Relaxed structures: Sr4Ti3O10

Hydrostatic pressure was applied to Sr4Ti3O10. The atoms and the lattice relaxed at each pressure.

Sr4Ti3O10 (I4/mmm), relaxed in r2SCAN (VASP):
{"group": "I4/mmm", "cell": {"a": 3.911, "c": 28.199}, "sites": [["O", "4c", 0, 0.5, 0], ["O", "4e", 0, 0, 0.0694], ["O", "4e", 0, 0, 0.2093], ["O", "8g", 0, 0.5, 0.1388], ["Sr", "4e", 0, 0, 0.2976], ["Sr", "4e", 0, 0, 0.4315], ["Ti", "2a", 0, 0, 0], ["Ti", "4e", 0, 0, 0.14]]}

Sr4Ti3O10 (I4/mmm), at 3 GPa, relaxed in r2SCAN (VASP):
{"group": "I4/mmm", "cell": {"a": 3.888, "c": 28.03}, "sites": [["O", "4c", 0, 0.5, 0], ["O", "4e", 0, 0, 0.0695], ["O", "4e", 0, 0, 0.2096], ["O", "8g", 0, 0.5, 0.1389], ["Sr", "4e", 0, 0, 0.2974], ["Sr", "4e", 0, 0, 0.4314], ["Ti", "2a", 0, 0, 0], ["Ti", "4e", 0, 0, 0.1402]]}

Sr4Ti3O10 (I4/mmm), at 3 GPa, relaxed in PBEsol (VASP):
{"group": "I4/mmm", "cell": {"a": 3.87, "c": 27.861}, "sites": [["O", "4c", 0, 0.5, 0], ["O", "4e", 0, 0, 0.0696], ["O", "4e", 0, 0, 0.21], ["O", "8g", 0, 0.5, 0.139], ["Sr", "4e", 0, 0, 0.2975], ["Sr", "4e", 0, 0, 0.4314], ["Ti", "2a", 0, 0, 0], ["Ti", "4e", 0, 0, 0.1404]]}

Sr4Ti3O10 (I4/mmm), at 6 GPa, relaxed in r2SCAN (VASP):
{"group": "I4/mmm", "cell": {"a": 3.867, "c": 27.875}, "sites": [["O", "4c", 0, 0.5, 0], ["O", "4e", 0, 0, 0.0696], ["O", "4e", 0, 0, 0.2099], ["O", "8g", 0, 0.5, 0.1389], ["Sr", "4e", 0, 0, 0.2972], ["Sr", "4e", 0, 0, 0.4313], ["Ti", "2a", 0, 0, 0], ["Ti", "4e", 0, 0, 0.1403]]}

Sr4Ti3O10 (I4/mmm), at 6 GPa, relaxed in PBEsol (VASP):
{"group": "I4/mmm", "cell": {"a": 3.849, "c": 27.704}, "sites": [["O", "4c", 0, 0.5, 0], ["O", "4e", 0, 0, 0.0697], ["O", "4e", 0, 0, 0.2103], ["O", "8g", 0, 0.5, 0.1391], ["Sr", "4e", 0, 0, 0.2974], ["Sr", "4e", 0, 0, 0.4313], ["Ti", "2a", 0, 0, 0], ["Ti", "4e", 0, 0, 0.1405]]}

Sr4Ti3O10 (I4/mmm), at 9 GPa, relaxed in r2SCAN (VASP):
{"group": "I4/mmm", "cell": {"a": 3.848, "c": 27.731}, "sites": [["O", "4c", 0, 0.5, 0], ["O", "4e", 0, 0, 0.0697], ["O", "4e", 0, 0, 0.2102], ["O", "8g", 0, 0.5, 0.139], ["Sr", "4e", 0, 0, 0.2971], ["Sr", "4e", 0, 0, 0.4312], ["Ti", "2a", 0, 0, 0], ["Ti", "4e", 0, 0, 0.1403]]}

Sr4Ti3O10 (I4/mmm), at 9 GPa, relaxed in PBEsol (VASP):
{"group": "I4/mmm", "cell": {"a": 3.829, "c": 27.559}, "sites": [["O", "4c", 0, 0.5, 0], ["O", "4e", 0, 0, 0.0698], ["O", "4e", 0, 0, 0.2106], ["O", "8g", 0, 0.5, 0.1391], ["Sr", "4e", 0, 0, 0.2973], ["Sr", "4e", 0, 0, 0.4312], ["Ti", "2a", 0, 0, 0], ["Ti", "4e", 0, 0, 0.1406]]}

Sr4Ti3O10 (I4/mmm), at 12 GPa, relaxed in r2SCAN (VASP):
{"group": "I4/mmm", "cell": {"a": 3.829, "c": 27.596}, "sites": [["O", "4c", 0, 0.5, 0], ["O", "4e", 0, 0, 0.0697], ["O", "4e", 0, 0, 0.2105], ["O", "8g", 0, 0.5, 0.139], ["Sr", "4e", 0, 0, 0.2971], ["Sr", "4e", 0, 0, 0.4312], ["Ti", "2a", 0, 0, 0], ["Ti", "4e", 0, 0, 0.1404]]}

Sr4Ti3O10 (I4/mmm), at 12 GPa, relaxed in PBEsol (VASP):
{"group": "I4/mmm", "cell": {"a": 3.811, "c": 27.424}, "sites": [["O", "4c", 0, 0.5, 0], ["O", "4e", 0, 0, 0.0699], ["O", "4e", 0, 0, 0.2109], ["O", "8g", 0, 0.5, 0.1391], ["Sr", "4e", 0, 0, 0.2972], ["Sr", "4e", 0, 0, 0.4312], ["Ti", "2a", 0, 0, 0], ["Ti", "4e", 0, 0, 0.1407]]}
